Computed properties of Al2Te2S3 (C2/m)

This crystal was built from Ga2Te5 (C2/m) by replacing 60% of the Te by S in an ordered pattern, then replacing Ga by Al.

Structure relaxed by HSE06+D3 in the program VASP. Relaxed separately: r2SCAN+D3(BJ) (VASP), the machine-learned potential MACE-MPA-0+D3(BJ) and r2SCAN+rVV10 (VASP).

Computing times, on virtual CPUs of a shared AMD EPYC server
Method | k-points | One run
HSE06+D3 (VASP) | 4×4×4 | 4.7 min on 12 CPUs
r2SCAN+D3(BJ) (VASP) | 6×6×6 | 2.5 min on 1 CPU
r2SCAN+rVV10 (VASP) | 6×6×6 | 3.6 min on 2 CPUs
TASK (VASP) | 6×6×6 | 2.8 min on 1 CPU
r2SCANh (VASP) | 4×4×4 | 2.1 min on 16 CPUs
MACE-MPA-0+D3(BJ) | n/a | under 1 s on 1 CPU
One run is the wall time to compute the 7-atom cell from scratch, at fixed geometry with those k-points, plus any analysis of its bands, orbitals and charges, which differs between methods. Semilocal runs correct the energies, forces and stresses of HSE06+D3 (VASP) for a coarse k-mesh, and a single run's time leaves them out.

Spin-orbit coupling is left out of the properties listed below, though the crystal holds Te. The formation energy's elemental references include the S8 molecule. HSE06+D3 (VASP): In tests on layered crystals, this functional mostly had a layer's own lattice within 1%, but put the layers 2 to 3% too far apart. The HSE06+D3 k-mesh is coarse, which can put its gap about 0.05 eV off.

Monoclinic, C2/m (No. 12), with a = 13.673 Å, b = 3.717 Å, c = 9.115 Å, β = 126.8°
Al 4i (0.3606, 0, 0.586)
S 2a (0, 0, 0), 4i (0.1972, 0, 0.600)
Te 4i (0.4211, 0, 0.122)

Al has 3 S at 2.31 and 1 Te at 2.54 Å.

Method | Band gap (eV) | Formation energy (eV/atom) | Volume per atom (Å³) | Bulk modulus (GPa)
HSE06+D3 | 1.28 | n/a | 26.48 | n/a
r2SCAN+D3(BJ) | 1.00 | −0.647 | 25.74 | n/a
MACE-MPA-0+D3(BJ) | n/a | −0.577 | 27.37 | 13
r2SCAN+rVV10 | 0.99 | −0.649 | 25.87 | n/a

In HSE06+D3 the gap is indirect; the valence edge is mainly Te p; the conduction edge is mainly S p and Te p.

At 0 K, MACE-MPA-0+D3(BJ) finds it unstable, with imaginary vibration at the zone centre (down to 36i cm⁻¹).